Crystal record: Ni3Au3InSn (Pmm2)

Ni3Au3InSn was derived from Ni3Ag3InSn (Pmm2; itself made from Ag3Sn by substitution) by replacing Ag by Au.

Method
The geometry is from PBEsol (VASP, 500 eV cutoff) under symmetry constraints. Single-point runs followed with rSCAN (VASP). Values from the machine-learned potential SevenNet-l3i5 follow a separate relaxation.

Computing times, on virtual CPUs of a shared Intel Xeon server
Method | k-points | One run
PBEsol (VASP) | 12×5×6 | 3.3 min on 6 CPUs
rSCAN (VASP) | 12×5×6 | 20 min on 4 CPUs
SevenNet-l3i5 | n/a | under 1 s on 1 CPU
One run is the wall time to compute the 8-atom cell from scratch, at fixed geometry with those k-points, plus any analysis of its bands, orbitals and charges, which differs between methods.

A machine-learned potential finds that this structure, once disturbed, distorts and gains at least 161 meV per atom. The density of states is a broadened average over interpolated bands, and can be 20% or more from the value at the Fermi level itself. The spins were started parallel, and another order may lie lower.

Properties
Property | PBEsol | SevenNet-l3i5 | rSCAN
Formation energy (eV/atom) | 0.148 | 0.176 | n/a
Spin moment per atom (μB) | 0.06 | n/a | 0.11
Volume per atom (Å³) | 16.64 | 17.51 | n/a
Bulk modulus (GPa) | n/a | 93 | n/a
Density of states at E_F (states/eV per atom) | 0.83 | n/a | 0.73

It has no band gap in PBEsol, and the states at the Fermi level are mainly Ni d.

Stability
At 0 K, SevenNet-l3i5 finds it unstable, with imaginary vibration in a supercell of 64 atoms (down to 67i cm⁻¹). In PBEsol it is unstable against its elements.

Structure
The crystal is orthorhombic (Pmm2). Its primitive cell in JSON:
{"lattice_angstrom": [[2.9178, 0.0, 0.0], [0.0, 7.567, 0.0], [0.0, 0.0, 6.0298]], "species": ["Ni", "Ni", "Ni", "Au", "Au", "Au", "In", "Sn"], "fractional": [[0.5, 0.5, 0.428], [0.0, 0.2494, 0.3684], [0.0, 0.7506, 0.3684], [0.0, 0.5, 0.0774], [0.5, 0.2988, 0.7665], [0.5, 0.7012, 0.7665], [0.5, 0.0, 0.5176], [0.0, 0.0, 0.0406]]}